GaAl2BN4 (Amm2)

The starting structure is that of BN (P6_3/mmc), with 1/2 of the B replaced by Al and 1/4 of the B replaced by Ga in one ordered arrangement.

Method
Structure relaxed by PBE+D3(BJ) in the program VASP. Also run on that structure: the hybrid HSE06@PBE (GPAW). Relaxed separately: the machine-learned potential MACE-MPA-0+D3(BJ).

Computing times, on virtual CPUs of a shared server
Method | k-points | One run
PBE+D3(BJ) (VASP) | 11×4×4 | not given
r2SCAN+D3(BJ) (VASP) | 11×4×4 | not given
HSE06@PBE (GPAW) | 6×2×2 | 2.6 min on 4 CPUs
MACE-MPA-0+D3(BJ) | n/a | under 1 s on 1 CPU
One run is the wall time to compute the 16-atom cell from scratch, at fixed geometry with those k-points, plus any analysis of its bands, orbitals and charges, which differs between methods.

A machine-learned potential finds that this structure, once disturbed, distorts and gains at least 469 meV per atom.

Structure
data_GaAl2BN4
_symmetry_space_group_name_H-M 'Amm2'
_symmetry_Int_Tables_number 38
_cell_length_a 2.982
_cell_length_b 13.467
_cell_length_c 10.548
_cell_angle_alpha 90
_cell_angle_beta 90
_cell_angle_gamma 90
loop_
_atom_site_label
_atom_site_fract_x
_atom_site_fract_y
_atom_site_fract_z
B1 0.5 0.2499 0.0961
N1 0.5 0 0.8133
N2 0.5 0.2508 0.4562
N3 0 0 0.5581
N4 0 0.25 0.1698
N5 0.5 0 0.3137
N6 0 0 0.0694
Al1 0 0.2514 0.3528
Al2 0 0 0.3962
Al3 0.5 0 0.1501
Ga1 0 0 0.9035
Ga2 0.5 0 0.6458

Stability
At 0 K, MACE-MPA-0+D3(BJ) finds it unstable, with imaginary vibration at the zone centre (down to 172i cm⁻¹).

Properties
Band gap (eV): PBE+D3(BJ) gives 1.83, HSE06@PBE gives 2.96
Formation energy (eV/atom): PBE+D3(BJ) gives −0.497, MACE-MPA-0+D3(BJ) gives −0.545
Volume per atom (Å³): PBE+D3(BJ) gives 13.24, MACE-MPA-0+D3(BJ) gives 12.84
Harmonic-mean electron mass (m_e): PBE+D3(BJ) gives 0.343

In PBE+D3(BJ) the gap is indirect; the valence edge is mainly N p.